Relaxed structures: CdZnSeTe

In CdZnSeTe, one Cd atom in 8 (site 2 of 2) was replaced by Li or Sb. All runs used one cell of 32 atoms, in which the atoms and the lattice relaxed.

CdZnSeTe (Pm), relaxed in r2SCAN:
{"group": "Pm", "cell": {"a": 7.054, "b": 4.306, "c": 7.533, "beta": 90.6}, "sites": [["Cd", "1a", 0.9868, 0, 0.6717], ["Cd", "1b", 0.5116, 0.5, 0.8562], ["Se", "1b", 0.3653, 0.5, 0.1802], ["Se", "1b", 0.8876, 0.5, 0.8544], ["Te", "1a", 0.3845, 0, 0.6507], ["Te", "1a", 0.8661, 0, 0.3124], ["Zn", "1a", 0.4883, 0, 0.315], ["Zn", "1b", 0.0133, 0.5, 0.1594]]}

CdZnSeTe (Pm), relaxed in PBEsol:
{"group": "Pm", "cell": {"a": 6.998, "b": 4.271, "c": 7.463, "beta": 90.52}, "sites": [["Cd", "1a", 0.9867, 0, 0.6719], ["Cd", "1b", 0.5111, 0.5, 0.8557], ["Se", "1b", 0.3659, 0.5, 0.1802], ["Se", "1b", 0.8868, 0.5, 0.8542], ["Te", "1a", 0.3839, 0, 0.6508], ["Te", "1a", 0.8665, 0, 0.3129], ["Zn", "1a", 0.4888, 0, 0.3145], ["Zn", "1b", 0.0136, 0.5, 0.1599]]}

Li substituting for Cd (site 2 of 2) in CdZnSeTe (Pm), 1 in 8, relaxed in r2SCAN:
32
Lattice="-7.0215 0 -7.5288 7.0869 0 -7.5907 7.0542 -8.4595 -0.0309" pbc="T T T"
Se 2.632 -2.115 -13.795
Zn 3.505 -4.231 -12.769
Te -0.898 0 -12.735
Te 2.754 -4.216 -10.224
Te -4.464 0 -10.205
Te 2.762 0 -10.238
Cd 6.993 -4.178 -10.056
Cd -0.037 0 -10.056
Cd -0.061 -4.282 -10.025
Cd 3.651 -6.404 -8.681
Cd 10.79 -6.352 -8.655
Se 6.292 -6.337 -8.683
Cd -3.403 -2.055 -8.65
Se -0.762 -2.123 -8.652
Se 6.342 -2.037 -8.696
Cd 3.735 -2.108 -8.624
Zn 7.154 -6.388 -6.386
Zn 0.111 -6.335 -6.392
Zn 0.1 -2.071 -6.355
Zn 7.165 -2.125 -6.422
Se 9.649 -6.35 -6.257
Se 2.599 -6.345 -6.235
Se 2.594 -2.11 -6.226
Te -0.923 -4.223 -5.171
Zn 3.472 -4.229 -5.209
Te 6.131 -4.236 -5.202
Zn -3.524 0 -5.198
Te -0.9 0 -5.109
Zn 3.466 0 -5.133
Te 2.722 -4.244 -2.664
Li -0.162 0 -2.444
Se 6.309 -6.423 -1.137

Li substituting for Cd (site 2 of 2) in CdZnSeTe (Pm), 1 in 8, relaxed in PBEsol:
32
Lattice="-6.9689 0 -7.4616 7.0215 0 -7.5115 6.9952 -8.3912 -0.025" pbc="T T T"
Se 2.603 -2.097 -13.66
Zn 3.468 -4.196 -12.643
Te -0.899 0 -12.606
Te 2.72 -4.181 -10.12
Te -4.468 0 -10.108
Te 2.737 0 -10.135
Cd 6.928 -4.146 -9.951
Cd -0.035 0 -9.957
Cd -0.067 -4.245 -9.926
Cd 3.606 -6.358 -8.605
Se 6.225 -6.288 -8.598
Cd 10.694 -6.298 -8.566
Se -0.77 -2.104 -8.573
Cd -3.389 -2.033 -8.58
Se 6.285 -2.017 -8.608
Cd 3.698 -2.094 -8.541
Zn 0.108 -6.282 -6.32
Zn 7.095 -6.334 -6.32
Zn 0.1 -2.057 -6.295
Zn 7.104 -2.109 -6.345
Se 2.576 -6.294 -6.173
Se 9.568 -6.3 -6.188
Se 2.573 -2.092 -6.163
Zn 3.442 -4.195 -5.157
Zn -3.494 0 -5.155
Te -0.916 -4.186 -5.116
Te 6.079 -4.205 -5.141
Te -0.889 0 -5.058
Zn 3.434 0 -5.075
Te 2.694 -4.21 -2.633
Li -0.189 0 -2.43
Se 6.258 -6.374 -1.121

Sb substituting for Cd (site 2 of 2) in CdZnSeTe (Pm), 1 in 8, relaxed in r2SCAN:
32
Lattice="-7.0122 0 -7.5798 7.1025 0 -7.6648 7.0574 -8.6365 -0.0425" pbc="T T T"
Se 2.692 -2.167 -13.906
Zn 3.531 -4.314 -12.874
Te -0.843 0 -12.823
Te 2.811 -4.348 -10.322
Te -4.392 0 -10.273
Te 2.885 0 -10.311
Cd 0.016 -4.301 -10.158
Cd 7.074 -4.336 -10.2
Cd 0.058 0 -10.118
Cd 3.672 -6.54 -8.771
Se 6.341 -6.468 -8.815
Cd 10.665 -6.429 -8.757
Se -0.716 -2.169 -8.773
Cd 3.608 -2.208 -8.715
Cd -3.385 -2.097 -8.728
Se -0.773 -6.32 -8.581
Se 6.285 -2.317 -8.623
Zn 7.225 -6.432 -6.525
Zn 0.167 -2.204 -6.483
Zn 0.177 -6.466 -6.302
Se 2.646 -6.47 -6.283
Se 9.69 -6.475 -6.294
Se 2.633 -2.162 -6.251
Zn 7.234 -2.17 -6.345
Te -0.908 0 -5.473
Zn 3.485 -4.322 -5.251
Te 6.159 -4.348 -5.261
Te -0.898 -4.288 -5.218
Zn -3.551 0 -5.25
Zn 3.483 0 -5.184
Te 2.766 -4.289 -2.699
Sb -0.62 0 -2.434

Sb substituting for Cd (site 2 of 2) in CdZnSeTe (Pm), 1 in 8, relaxed in PBEsol:
32
Lattice="-6.9472 0 -7.5113 7.0254 0 -7.5851 6.9863 -8.5821 -0.0369" pbc="T T T"
Se 2.659 -2.148 -13.758
Zn 3.484 -4.284 -12.745
Te -0.854 0 -12.679
Te 2.779 -4.326 -10.211
Te -4.453 0 -10.171
Te 2.915 0 -10.194
Cd 0.007 -4.254 -10.063
Cd 6.993 -4.328 -10.1
Cd 0.103 0 -10.02
Cd 3.606 -6.519 -8.685
Se 6.255 -6.446 -8.737
Cd 10.572 -6.369 -8.655
Se -0.732 -2.136 -8.7
Cd 3.585 -2.214 -8.618
Cd -3.381 -2.064 -8.648
Se -0.754 -6.266 -8.504
Se 6.232 -2.317 -8.541
Zn 7.15 -6.376 -6.469
Zn 0.164 -2.206 -6.432
Zn 7.155 -2.144 -6.269
Zn 0.169 -6.438 -6.232
Se 2.62 -6.434 -6.21
Se 9.592 -6.43 -6.221
Se 2.606 -2.152 -6.184
Te -0.889 0 -5.439
Te -0.892 -4.267 -5.174
Zn 3.445 -4.298 -5.197
Te 6.094 -4.315 -5.211
Zn -3.511 0 -5.207
Zn 3.421 0 -5.124
Te 2.74 -4.256 -2.662
Sb -0.644 0 -2.436
